Relaxed structures: MoPt2Si3

In MoPt2Si3, one Pt atom in 8 (5-fold site) was replaced by Zn or Au. All runs used one cell of 24 atoms, in which the atoms and the lattice relaxed.

MoPt2Si3 (Pmc21), relaxed in PBE (VASP):
{"group": "Pmc2_1", "cell": {"a": 3.507, "b": 9.252, "c": 5.531}, "sites": [["Mo", "2a", 0, 0.3946, 0.5001], ["Pt", "2a", 0, 0.2863, 0.9999], ["Pt", "2b", 0.5, 0.0303, 0.9995], ["Si", "2a", 0, 0.1267, 0.6563], ["Si", "2b", 0.5, 0.2222, 0.3161], ["Si", "2b", 0.5, 0.4358, 0.8268]]}

Zn substituting for Pt (5-fold site) in MoPt2Si3 (Pmc21), 1 in 8, relaxed in PBE (VASP):
24
Lattice="-3.5007 -0.003 -5.5456 3.5007 -0.003 -5.5456 0 -9.2409 -0.0049" pbc="T T T"
Mo 0 -3.68 -11.091
Si 0 -8.092 -9.22
Mo 0 -5.617 -8.391
Pt 0 -2.66 -8.32
Pt -1.744 -0.311 -8.295
Pt 1.744 -0.311 -8.295
Si -1.753 -4.042 -7.355
Si 1.753 -4.042 -7.355
Si -1.676 -7.234 -7.345
Si 1.676 -7.234 -7.345
Si 0 -1.138 -6.415
Mo 0 -3.603 -5.565
Pt -1.814 -8.913 -5.526
Pt 1.814 -8.913 -5.526
Pt 0 -6.601 -5.53
Si -1.677 -5.146 -4.534
Si 1.677 -5.146 -4.534
Si -1.755 -2.05 -4.52
Si 1.755 -2.05 -4.52
Si 0 -8.096 -3.641
Pt 0 -2.651 -2.766
Mo 0 -5.636 -2.705
Si 0 -1.192 -0.871
Zn 0 -6.609 -0.112

Au substituting for Pt (5-fold site) in MoPt2Si3 (Pmc21), 1 in 8, relaxed in PBE (VASP):
24
Lattice="-3.5103 -0.0003 -5.5505 3.5103 -0.0003 -5.5505 0 -9.2701 -0.0005" pbc="T T T"
Mo 0 -3.652 -11.1
Si 0 -8.144 -9.182
Mo 0 -5.615 -8.351
Pt 0 -2.657 -8.324
Si -1.758 -4.041 -7.366
Si 1.758 -4.041 -7.366
Si -1.706 -7.241 -7.342
Si 1.706 -7.241 -7.342
Si 0 -1.17 -6.424
Mo 0 -3.632 -5.562
Pt -1.758 -8.986 -5.541
Pt 1.758 -8.986 -5.541
Pt 0 -6.607 -5.547
Si -1.716 -5.169 -4.553
Si 1.716 -5.169 -4.553
Si -1.755 -2.056 -4.526
Si 1.755 -2.056 -4.526
Si 0 -8.097 -3.653
Mo 0 -5.626 -2.76
Pt 0 -2.654 -2.771
Pt -1.742 -0.3 -2.764
Pt 1.742 -0.3 -2.764
Si 0 -1.18 -0.862
Au 0 -6.626 -0.033
